Relaxed structures: NbS2

In NbS2, every S atom was replaced by O, Se or Te. Each began in the structure of NbS2, and the atoms and the lattice relaxed within its symmetry.

NbS2 (R3m), relaxed in PBE+D3(BJ) (VASP):
{"group": "R3m", "cell": {"a": 3.301, "c": 17.664}, "sites": [["Nb", "3a", 0, 0, 0.0004], ["S", "3a", 0, 0, 0.5782], ["S", "3a", 0, 0, 0.7554]]}

NbO2 (R3m), relaxed in PBE+D3(BJ) (VASP):
{"group": "R3m", "cell": {"a": 2.964, "c": 14.518}, "sites": [["Nb", "3a", 0, 0, 0.9998], ["O", "3a", 0, 0, 0.2522], ["O", "3a", 0, 0, 0.414]]}

NbTe2 (R3m), relaxed in PBE+D3(BJ) (VASP):
{"group": "R3m", "cell": {"a": 3.623, "c": 20.011}, "sites": [["Nb", "3a", 0, 0, 0.0004], ["Te", "3a", 0, 0, 0.5748], ["Te", "3a", 0, 0, 0.7588]]}

NbTe2 (R3m), relaxed in LDA (GPAW):
{"group": "R3m", "cell": {"a": 3.59, "c": 19.872}, "sites": [["Nb", "3a", 0, 0, 0.0004], ["Te", "3a", 0, 0, 0.5755], ["Te", "3a", 0, 0, 0.7581]]}

NbSe2 (R3m), held on the lattice of NbS2, relaxed in PBE+D3(BJ) (VASP):
{"group": "R3m", "cell": {"a": 3.301, "c": 17.666}, "sites": [["Nb", "3a", 0, 0, 0.0005], ["Se", "3a", 0, 0, 0.5706], ["Se", "3a", 0, 0, 0.7629]]}
